NaCaCoH6 (F-43m)

The starting structure is a calculated one, made by putting other elements into a structure from the Materials Project or the Crystallography Open Database and relaxing it with the learned potential PET-OMat.

Structure relaxed by HSE06 in the program VASP. Also run on that structure: r2SCAN+rVV10 (VASP). Relaxed separately: r2SCAN (VASP) and the machine-learned potential SevenNet-0.

Computing times, on virtual CPUs of a shared Intel Xeon server
Method | k-points | One run
HSE06 (VASP) | 3×3×3 | 2.3 min on 1 CPU
r2SCAN (VASP) | 6×6×6 | 93 s on 1 CPU
r2SCAN+rVV10 (VASP) | 6×6×6 | 3.5 min on 1 CPU
TASK (VASP) | 6×6×6 | 2.3 min on 1 CPU
HSEsol (VASP) | 3×3×3 | 83 s on 1 CPU
SevenNet-0 | n/a | under 1 s on 1 CPU
One run is the wall time to compute the 9-atom cell from scratch, at fixed geometry with those k-points, plus any analysis of its bands, orbitals and charges, which differs between methods. Semilocal runs correct the energies, forces and stresses of HSE06 (VASP) for a coarse k-mesh, and a single run's time leaves them out.

The properties listed below are for a state with no moment on Co. The HSE06 k-mesh is coarse, which can put its gap about 0.05 eV off.

Property | Method and value
Band gap (eV) | HSE06 gives 4.49, r2SCAN gives 2.49, r2SCAN+rVV10 gives 2.45
Formation energy (eV/atom) | HSE06 gives −0.466, r2SCAN gives −0.486, SevenNet-0 gives −0.347
Volume per atom (Å³) | HSE06 gives 9.36, r2SCAN gives 9.30, SevenNet-0 gives 10.75
Bulk modulus (GPa) | SevenNet-0 gives 35
Harmonic-mean electron mass (m_e) | r2SCAN gives 0.711, r2SCAN+rVV10 gives 0.708
Shear modulus (GPa) | SevenNet-0 gives 8
Debye temperature from elasticity (K) | SevenNet-0 gives 291

In HSE06 the valence edge is mainly Co d. PBEsol in the program VASP disagrees on the Debye temperature from elasticity, giving 565 K.

At 0 K, PBEsol in the program VASP finds no imaginary vibration at the zone centre, though SevenNet-0 finds it unstable, with imaginary vibration at the zone centre (down to 214i cm⁻¹).

data_NaCaCoH6
_symmetry_space_group_name_H-M 'F-43m'
_symmetry_Int_Tables_number 216
_cell_length_a 6.959
_cell_length_b 6.959
_cell_length_c 6.959
_cell_angle_alpha 90
_cell_angle_beta 90
_cell_angle_gamma 90
loop_
_atom_site_label
_atom_site_fract_x
_atom_site_fract_y
_atom_site_fract_z
H1 0.0295 0.25 0.25
Na1 0 0 0
Ca1 0 0 0.5
Co1 0.25 0.25 0.25

Co has 6 H at 1.53 Å.